Relaxed structures: Hg2ZnSTe2

In Hg2ZnSTe2, one Te atom in 12 (site 2 of 4) was replaced by Cl, Se or Sb. All runs used one cell of 36 atoms, in which the atoms and the lattice relaxed.

Hg2ZnSTe2 (Cm), relaxed in r2SCAN+rVV10:
{"group": "Cm", "cell": {"a": 14.548, "b": 4.33, "c": 12.37, "beta": 115.86}, "sites": [["Hg", "2a", 0.182, 0.5, 0.8436], ["Hg", "2a", 0.3385, 0, 0.6905], ["Hg", "2a", 0.3514, 0, 0.1618], ["Hg", "2a", 0.4988, 0.5, 0.4902], ["S", "2a", 0.0029, 0.5, 0.1119], ["S", "2a", 0.3455, 0.5, 0.8179], ["Te", "2a", 0.0027, 0.5, 0.632], ["Te", "2a", 0.1549, 0, 0.9668], ["Te", "2a", 0.1681, 0, 0.442], ["Te", "2a", 0.3198, 0.5, 0.2826], ["Zn", "2a", 0.1454, 0.5, 0.3044], ["Zn", "2a", 0.49, 0.5, 0.0064]]}

Cl substituting for Te (site 2 of 4) in Hg2ZnSTe2 (Cm), 1 in 12, relaxed in r2SCAN:
36
Lattice="-7.3431 -6.5496 0.0562 -7.3431 6.5496 0.0562 5.4265 0 -11.1848" pbc="T T T"
Zn 5.225 -0.031 -11.087
Zn -2.045 2.183 -11.112
Zn -2.118 -2.152 -11.031
S -2.443 -4.366 -9.881
S -2.456 0.026 -9.904
S -2.456 4.341 -9.904
Hg -4.91 0.069 -9.277
Hg -4.91 4.297 -9.277
Hg -4.826 -4.366 -9.068
Te 1.273 -0.023 -8.079
Te -6.07 -2.16 -8.022
Te -6.07 2.183 -7.901
Zn -1.412 0.012 -7.771
Zn -1.412 4.354 -7.771
Zn -1.414 -4.366 -7.719
Te -1.826 -2.159 -6.24
Te -9.169 -0.025 -6.184
Te -1.7 2.183 -6.238
Hg -4.377 2.183 -5.659
Hg -4.569 -2.111 -5.646
Hg -4.569 6.477 -5.646
Te -5.259 -4.366 -4.128
Te -5.424 0.077 -4.114
Te -5.424 4.289 -4.114
Hg -7.892 -4.366 -3.253
Hg -8.151 -0.003 -3.29
Hg -8.151 4.369 -3.29
S -1.334 0.058 -1.964
S -8.677 -2.241 -1.908
Hg -11.185 -1.999 -1.851
Hg -3.842 -0.184 -1.907
S -8.71 2.183 -1.925
Hg -11.278 2.183 -1.606
Te -4.912 -2.136 -0.288
Cl -5.196 2.183 -0.35
Te -12.255 -0.047 -0.232

Cl substituting for Te (site 2 of 4) in Hg2ZnSTe2 (Cm), 1 in 12, relaxed in PBEsol:
36
Lattice="-7.2712 -6.5008 0.0461 -7.2712 6.5008 0.0461 5.3592 0 -11.0502" pbc="T T T"
Zn 5.156 -0.02 -10.973
Zn -2.021 2.167 -10.997
Zn -2.115 -2.147 -10.927
S -2.445 -4.334 -9.786
S -2.431 0.027 -9.807
S -2.431 4.306 -9.807
Hg -4.855 0.071 -9.167
Hg -4.855 4.263 -9.167
Hg -4.813 -4.334 -8.98
Te 1.253 -0.033 -7.97
Te -6.018 -2.134 -7.924
Te -6.025 2.167 -7.814
Zn -1.405 0.001 -7.681
Zn -1.405 4.333 -7.681
Zn -1.419 -4.334 -7.639
Te -1.816 -2.148 -6.157
Te -1.71 2.167 -6.164
Te -9.087 -0.019 -6.11
Hg -4.54 -2.122 -5.564
Hg -4.379 2.167 -5.576
Hg -4.54 6.456 -5.564
Te -5.229 -4.334 -4.051
Te -5.37 0.063 -4.06
Te -5.37 4.271 -4.06
Hg -7.899 -4.334 -3.312
Hg -0.811 -2.157 -3.339
Hg -8.082 -0.01 -3.293
S -1.319 0.052 -1.983
S -8.591 -2.219 -1.937
S -8.604 2.167 -1.946
Hg -11.08 -2.001 -1.801
Hg -3.809 -0.166 -1.848
Hg -11.131 2.167 -1.59
Cl -5.097 2.167 -0.362
Te -4.856 -2.131 -0.269
Te -12.127 -0.035 -0.223

Cl substituting for Te (site 2 of 4) in Hg2ZnSTe2 (Cm), 1 in 12, relaxed in r2SCAN+rVV10:
36
Lattice="-7.3002 -6.5022 0.0581 -7.3002 6.5022 0.0581 5.3986 0 -11.0838" pbc="T T T"
Zn 5.201 -0.023 -10.976
Zn -2.011 2.167 -11.008
Zn -2.099 -2.144 -10.918
S -2.422 -4.335 -9.787
S -2.424 0.033 -9.819
S -2.424 4.302 -9.819
Hg -4.868 0.095 -9.213
Hg -4.868 4.24 -9.213
Hg -4.805 -4.335 -8.996
Te -6.029 -2.129 -7.962
Te 1.271 -0.038 -8.021
Te -6.038 2.167 -7.809
Zn -1.387 0.016 -7.696
Zn -1.387 4.319 -7.696
Zn -1.407 -4.335 -7.633
Te -1.831 -2.135 -6.173
Te -1.656 2.167 -6.159
Te -9.131 -0.032 -6.115
Hg -4.568 -2.065 -5.584
Hg -4.318 2.167 -5.599
Hg -4.568 6.399 -5.584
Te -5.204 -4.335 -4.096
Te -5.423 0.099 -4.063
Te -5.423 4.236 -4.063
Hg -0.858 -2.141 -3.337
Hg -8.158 -0.027 -3.279
Hg -7.816 -4.335 -3.216
S -8.632 -2.239 -1.884
Hg -3.831 -0.136 -1.876
S -1.332 0.072 -1.942
S -8.634 2.167 -1.917
Hg -11.131 -2.031 -1.817
Hg -11.178 2.167 -1.588
Te -4.887 -2.12 -0.297
Cl -5.121 2.167 -0.334
Te -12.187 -0.047 -0.238

Se substituting for Te (site 2 of 4) in Hg2ZnSTe2 (Cm), 1 in 12, relaxed in r2SCAN:
36
Lattice="-7.2768 -6.5201 0.0291 -7.2768 6.5201 0.0291 5.3371 0 -11.1896" pbc="T T T"
Zn -2.12 -2.185 -11.092
Zn 5.157 0.012 -11.121
Zn -1.968 2.173 -11.142
S -2.528 -4.347 -9.909
S -2.451 0.008 -9.932
S -2.451 4.338 -9.932
Hg -4.93 0.047 -9.396
Hg -4.93 4.299 -9.396
Hg -5.017 -4.347 -9.314
Te -6.058 -2.129 -8.02
Te 1.219 -0.044 -8.05
Te -6.074 2.173 -7.993
Zn -1.47 -4.347 -7.768
Zn -1.442 0.006 -7.774
Zn -1.442 4.341 -7.774
Te -1.863 -2.166 -6.232
Te -9.14 -0.007 -6.203
Te -1.826 2.173 -6.229
Hg -4.597 -2.143 -5.677
Hg 2.68 -0.03 -5.706
Hg -4.554 2.173 -5.695
Te -5.272 -4.347 -4.11
Te -5.274 0.026 -4.064
Te -5.274 4.321 -4.064
Hg -7.992 -0.044 -3.425
Hg -7.992 4.391 -3.425
Hg -7.947 -4.347 -3.343
S -8.618 -2.19 -1.967
S -1.341 0.017 -1.996
S -8.494 2.173 -2.004
Hg -11.018 2.173 -1.743
Hg -11.171 -2.283 -1.61
Hg -3.894 0.11 -1.639
Te -4.84 -2.182 -0.38
Te -12.117 0.009 -0.351
Se -4.843 2.173 -0.281

Se substituting for Te (site 2 of 4) in Hg2ZnSTe2 (Cm), 1 in 12, relaxed in PBEsol:
36
Lattice="-7.2108 -6.4684 0.0222 -7.2108 6.4684 0.0222 5.2785 0 -11.0779" pbc="T T T"
Zn -2.115 -2.174 -10.997
Zn 5.096 0.017 -11.019
Zn -1.964 2.156 -11.033
S -2.523 -4.312 -9.826
S -2.437 0.008 -9.844
S -2.437 4.304 -9.844
Hg -4.998 -4.312 -9.262
Hg -4.888 0.036 -9.291
Hg -4.888 4.276 -9.291
Te 1.204 -0.035 -7.957
Te -6.007 -2.121 -7.935
Te -6.028 2.156 -7.922
Zn -1.469 -4.312 -7.7
Zn -1.434 -0.004 -7.7
Zn -1.434 4.316 -7.7
Te -1.841 -2.153 -6.164
Te -1.826 2.156 -6.168
Te -9.051 -0.003 -6.142
Hg -4.554 -2.15 -5.61
Hg 2.657 -0.006 -5.632
Hg -4.542 2.156 -5.627
Te -5.226 -4.312 -4.041
Te -5.232 0.014 -4.03
Te -5.232 4.298 -4.03
Hg -7.92 -4.312 -3.388
Hg -7.933 -0.038 -3.4
Hg -7.933 4.35 -3.4
S -8.533 -2.177 -1.984
S -1.322 0.02 -2.007
S -8.421 2.156 -2.005
Hg -10.917 2.156 -1.699
Hg -11.051 -2.256 -1.62
Hg -3.84 0.1 -1.642
Te -4.79 -2.154 -0.362
Te -12.001 -0.002 -0.34
Se -4.788 2.156 -0.303

Se substituting for Te (site 2 of 4) in Hg2ZnSTe2 (Cm), 1 in 12, relaxed in r2SCAN+rVV10:
36
Lattice="-7.2408 -6.4754 0.0298 -7.2408 6.4754 0.0298 5.3121 0 -11.1005" pbc="T T T"
Zn -1.956 2.158 -11.051
Zn -2.108 -2.169 -11
Zn 5.133 0.011 -11.03
S -2.432 0.01 -9.859
S -2.432 4.307 -9.859
S -2.51 -4.317 -9.832
Hg -4.899 0.058 -9.34
Hg -4.899 4.259 -9.34
Hg -4.973 -4.317 -9.209
Te -6.029 -2.101 -7.959
Te 1.212 -0.057 -7.988
Te -6.046 2.158 -7.925
Zn -1.459 -4.317 -7.702
Zn -1.431 0.006 -7.71
Zn -1.431 4.311 -7.71
Te -1.862 -2.15 -6.178
Te -1.814 2.158 -6.17
Te -9.103 -0.009 -6.148
Hg 2.654 -0.043 -5.651
Hg -4.587 -2.116 -5.621
Hg -4.532 2.158 -5.641
Te -5.252 -4.317 -4.078
Te -5.252 0.032 -4.01
Te -5.252 4.285 -4.01
Hg -0.732 -2.107 -3.45
Hg -7.973 -0.051 -3.42
Hg -7.928 -4.317 -3.337
S -8.574 -2.175 -1.957
S -1.333 0.016 -1.986
S -8.435 2.158 -2.001
Hg -10.936 2.158 -1.746
Hg -11.101 -2.279 -1.575
Hg -3.86 0.12 -1.605
Te -4.821 -2.176 -0.388
Te -12.062 0.018 -0.358
Se -4.817 2.158 -0.25

Sb substituting for Te (site 2 of 4) in Hg2ZnSTe2 (Cm), 1 in 12, spin-polarized, relaxed in r2SCAN:
36
Lattice="-7.3542 -6.5359 0.0434 -7.3542 6.5359 0.0434 5.4157 0 -11.1404" pbc="T T T"
Zn 5.265 -0.012 -11.071
Zn -2.089 -2.167 -11.028
Zn -2.164 2.179 -11
S -2.464 -4.357 -9.839
S -2.552 -0.017 -9.824
S -2.552 4.375 -9.824
Hg -4.973 -4.357 -9.491
Hg -5.064 -0.037 -9.277
Hg -5.064 4.394 -9.277
Te 1.22 0.064 -7.99
Te -6.134 -2.242 -7.946
Te -6.105 2.179 -7.927
Zn -1.416 -4.357 -7.704
Zn -1.457 0.008 -7.71
Zn -1.457 4.349 -7.71
Te -1.864 -2.179 -6.186
Te -1.917 2.179 -6.179
Te -9.218 0 -6.142
Hg -4.6 -2.166 -5.652
Hg 2.754 -0.012 -5.695
Hg -4.667 2.179 -5.573
Te -5.33 -4.357 -4.085
Te -5.291 -0.025 -4.01
Te -5.291 4.382 -4.01
Hg -8.054 -4.357 -3.419
Hg -8.028 0.015 -3.412
Hg -8.028 4.343 -3.412
S -8.612 -2.166 -1.985
S -1.258 -0.013 -2.028
S -8.653 2.179 -1.979
Hg -11.177 2.179 -1.698
Hg -11.114 -2.327 -1.569
Hg -3.759 0.149 -1.612
Te -4.882 -2.161 -0.393
Te -12.236 -0.017 -0.35
Sb -4.974 2.179 -0.316

Sb substituting for Te (site 2 of 4) in Hg2ZnSTe2 (Cm), 1 in 12, spin-polarized, relaxed in PBEsol:
36
Lattice="-7.2916 -6.4857 0.0358 -7.2916 6.4857 0.0358 5.3589 0 -11.0106" pbc="T T T"
Zn -2.087 -2.148 -10.908
Zn 5.205 -0.014 -10.944
Zn -2.158 2.162 -10.882
S -2.45 -4.324 -9.74
S -2.546 -0.016 -9.724
S -2.546 4.34 -9.724
Hg -4.928 -4.324 -9.366
Hg -5.03 -0.036 -9.177
Hg -5.03 4.36 -9.177
Te -6.09 -2.229 -7.863
Te 1.201 0.067 -7.899
Te -6.059 2.162 -7.839
Zn -1.41 -4.324 -7.618
Zn -1.454 0.011 -7.627
Zn -1.454 4.313 -7.627
Te -1.847 -2.16 -6.112
Te -9.139 -0.002 -6.076
Te -1.899 2.162 -6.103
Hg -4.565 -2.146 -5.584
Hg -4.565 6.469 -5.584
Hg -4.625 2.162 -5.506
Te -5.289 -4.324 -4.043
Te -5.254 -0.022 -3.961
Te -5.254 4.346 -3.961
Hg -7.994 -4.324 -3.389
Hg -7.978 0.013 -3.388
Hg -7.978 4.311 -3.388
S -8.541 -2.151 -1.99
S -1.25 -0.011 -2.026
S -8.58 2.162 -1.986
Hg -11.076 2.162 -1.69
Hg -11.016 -2.297 -1.564
Hg -3.724 0.135 -1.6
Te -4.84 -2.145 -0.394
Te -12.132 -0.017 -0.358
Sb -4.928 2.162 -0.31

Sb substituting for Te (site 2 of 4) in Hg2ZnSTe2 (Cm), 1 in 12, spin-polarized, relaxed in r2SCAN+rVV10:
36
Lattice="-7.3202 -6.4867 0.0456 -7.3202 6.4867 0.0456 5.3945 0 -11.0594" pbc="T T T"
Zn 5.249 -0.013 -10.984
Zn -2.071 -2.149 -10.939
Zn -2.169 2.162 -10.9
S -2.439 -4.324 -9.771
S -2.538 -0.017 -9.75
S -2.538 4.341 -9.75
Hg -4.935 -4.324 -9.451
Hg -5.036 -0.045 -9.206
Hg -5.036 4.369 -9.206
Te -6.108 -2.241 -7.891
Te 1.212 0.078 -7.937
Te -6.075 2.162 -7.868
Zn -1.402 -4.324 -7.643
Zn -1.447 0.012 -7.646
Zn -1.447 4.313 -7.646
Te -1.848 -2.162 -6.133
Te -9.168 0 -6.088
Te -1.92 2.162 -6.123
Hg 2.745 -0.016 -5.661
Hg -4.575 -2.147 -5.616
Hg -4.662 2.162 -5.516
Te -5.309 -4.324 -4.056
Te -5.267 -0.033 -3.965
Te -5.267 4.357 -3.965
Hg -8.026 -4.324 -3.405
Hg -7.997 0.02 -3.387
Hg -7.998 4.304 -3.387
S -8.562 -2.149 -1.971
S -1.242 -0.013 -2.017
S -8.612 2.162 -1.961
Hg -11.122 2.162 -1.687
Hg -3.719 0.155 -1.593
Hg -11.039 -2.317 -1.547
Te -4.861 -2.141 -0.393
Te -12.181 -0.021 -0.347
Sb -4.973 2.162 -0.32
